Relaxed structures: Ge3Si7

One point defect at a time was put into Ge3Si7: Si vacancy (site 2 of 7); Ge interstitial; Cu interstitial. The perfect cell has 30 atoms. Its lattice was held, and the atoms relaxed.

Ge3Si7 (Cm), relaxed in LDA (Quantum ESPRESSO):
{"group": "Cm", "cell": {"a": 6.685, "b": 3.86, "c": 15.896, "beta": 98.06}, "sites": [["Ge", "2a", 0.0494, 0.5, 0.648], ["Ge", "2a", 0.3507, 0, 0.0521], ["Ge", "2a", 0.45, 0.5, 0.8501], ["Si", "2a", 0.0999, 0, 0.2998], ["Si", "2a", 0.1495, 0, 0.4484], ["Si", "2a", 0.201, 0.5, 0.1033], ["Si", "2a", 0.2505, 0.5, 0.2514], ["Si", "2a", 0.3003, 0, 0.9012], ["Si", "2a", 0.3998, 0.5, 0.6991], ["Si", "2a", 0.4989, 0, 0.4966]]}

A neutral Si vacancy (site 2 of 7) in Ge3Si7 (Cm), 30-atom cell, relaxed in LDA (Quantum ESPRESSO):
29
Lattice="0 -6.6854 0 5.7897 -3.3427 0 1.9299 1.1142 15.7392" pbc="T T T"
Ge 5.768 -7.782 0.759
Ge 3.865 -4.484 0.759
Ge 1.95 -1.103 0.755
Si 1.917 -5.566 1.59
Si 5.799 -5.566 1.607
Si 3.858 -2.242 1.59
Si 1.922 -5.568 3.957
Si 5.792 -5.57 3.981
Si 3.859 -2.237 3.957
Si 3.849 -6.692 4.742
Si 1.935 -3.35 4.758
Si 5.786 -3.334 4.758
Si 3.848 -6.692 7.122
Si 1.937 -3.35 7.136
Si 5.787 -3.333 7.136
Si 5.785 -7.769 7.919
Si 3.884 -4.476 7.919
Si 1.9 -1.132 7.921
Ge 5.779 -7.495 10.358
Ge 4.118 -4.619 10.358
Ge 1.683 -1.257 10.362
Si 1.923 -5.564 10.937
Si 3.863 -2.238 10.937
Ge 5.799 -5.566 13.09
Ge 1.936 -5.565 13.319
Ge 3.869 -2.226 13.319
Si 3.893 -6.666 14.077
Si 5.797 -3.377 14.079
Si 1.904 -3.319 14.079

A neutral Ge interstitial in Ge3Si7 (Cm), 30-atom cell, relaxed in LDA (Quantum ESPRESSO):
31
Lattice="0 -6.6854 0 5.7897 -3.3427 0 1.9299 1.1142 15.7392" pbc="T T T"
Ge 5.797 -7.804 0.847
Ge 3.86 -4.448 0.847
Ge 1.941 -1.108 0.849
Si 5.794 -5.569 1.602
Si 1.938 -5.57 1.65
Si 3.865 -2.222 1.65
Si 5.788 -5.572 3.909
Si 1.927 -5.576 3.975
Si 3.854 -2.229 3.975
Si 3.878 -6.675 4.664
Si 5.785 -3.364 4.67
Si 1.909 -3.336 4.67
Si 3.961 -6.627 6.973
Si 5.783 -3.465 6.984
Si 1.821 -3.287 6.984
Si 5.79 -7.992 7.781
Si 3.693 -4.361 7.781
Si 2.088 -1.023 7.795
Ge 5.773 -5.581 8.441
Ge 5.796 -7.863 10.231
Ge 3.808 -4.42 10.231
Ge 1.988 -1.081 10.234
Si 5.793 -5.569 11.032
Si 1.939 -5.571 11.082
Si 3.864 -2.221 11.082
Ge 1.929 -5.575 13.442
Ge 5.79 -5.571 13.426
Ge 3.856 -2.228 13.442
Si 3.864 -6.683 14.222
Si 1.927 -3.346 14.221
Si 5.785 -3.343 14.221

A neutral Cu interstitial in Ge3Si7 (Cm), 30-atom cell, relaxed in LDA (Quantum ESPRESSO):
31
Lattice="0 -6.6854 0 5.7897 -3.3427 0 1.9299 1.1142 15.7392" pbc="T T T"
Ge 5.788 -7.804 0.834
Ge 3.856 -4.456 0.834
Ge 1.936 -1.111 0.835
Si 1.93 -5.57 1.647
Si 5.789 -5.572 1.621
Si 3.86 -2.229 1.647
Si 5.788 -5.572 3.949
Si 1.93 -5.572 3.98
Si 3.859 -2.228 3.98
Si 3.869 -6.68 4.716
Si 5.79 -3.354 4.713
Si 1.92 -3.337 4.713
Si 5.786 -3.4 7.046
Si 1.878 -3.317 7.046
Si 3.909 -6.657 7.051
Si 5.789 -7.871 7.804
Si 3.798 -4.422 7.804
Si 1.989 -1.08 7.794
Cu 5.791 -5.57 8.462
Ge 5.791 -7.824 10.207
Ge 3.839 -4.443 10.207
Ge 1.952 -1.101 10.198
Si 1.932 -5.573 11.025
Si 5.792 -5.57 10.998
Si 3.859 -2.226 11.025
Ge 1.93 -5.573 13.396
Ge 5.793 -5.569 13.394
Ge 3.858 -2.227 13.396
Si 3.863 -6.684 14.197
Si 1.931 -3.345 14.198
Si 5.788 -3.34 14.198
